Trigonal MgYRh4Sb2 from first principles

The starting structure is a calculated one from the Alexandria database (agm004793258).

We optimised the atoms and lattice with plane-wave r2SCAN in our DFT code, keeping the symmetry. We then ran the hybrid HSE06 (our DFT code) on the result. For comparison we relaxed it with PBEsol (our DFT code) and the machine-learned potential MACE-MPA-0.

Computing times, on virtual CPUs of a shared AMD EPYC server
Method | k-points | One run
r2SCAN (our DFT code) | 11×11×11 | 2.2 min on 1 CPU
r2SCAN (VASP) | 11×11×11 | not given
PBEsol (our DFT code) | 11×11×11 | 83 s on 1 CPU
HSE06 (our DFT code) | 10×10×10 | 54 s on 16 CPUs
HSEsol (our DFT code) | 10×10×10 | 40 s on 16 CPUs
MACE-MPA-0 | n/a | under 1 s on 1 CPU
One run is the wall time to compute the 8-atom cell from scratch, at fixed geometry with those k-points, plus any analysis of its bands, orbitals and charges, which differs between methods.

HSE06 tends to make a metal's bands too wide and its moments too large, so a GGA is often nearer to measurement. The density of states is a broadened average over interpolated bands, and can be 20% or more from the value at the Fermi level itself.

data_MgYRh4Sb2
_symmetry_space_group_name_H-M 'R-3m'
_symmetry_Int_Tables_number 166
_cell_length_a 4.444
_cell_length_b 4.444
_cell_length_c 24.475
_cell_angle_alpha 90
_cell_angle_beta 90
_cell_angle_gamma 120
loop_
_atom_site_label
_atom_site_fract_x
_atom_site_fract_y
_atom_site_fract_z
Mg1 0 0 0.5
Y1 0 0 0
Rh1 0 0 0.1311
Rh2 0 0 0.3981
Sb1 0 0 0.2451

Property | r2SCAN | HSE06 | PBEsol | MACE-MPA-0
Formation energy (eV/atom) | −0.678 | n/a | −0.623 | −0.656
Volume per atom (Å³) | 17.45 | n/a | 17.02 | 17.64
Bulk modulus (GPa) | n/a | n/a | 131 | 122
Density of states at E_F (states/eV per atom) | 0.52 | 0.39 | 0.55 | n/a
Shear modulus (GPa) | n/a | n/a | 38 | 37
Debye temperature from elasticity (K) | n/a | n/a | 261 | 259
Highest phonon at Γ (cm⁻¹) | n/a | n/a | 380 | 357

It has no band gap in r2SCAN. It has none in HSE06 or HSEsol either.

At 0 K, PBEsol finds no imaginary vibration at the zone centre.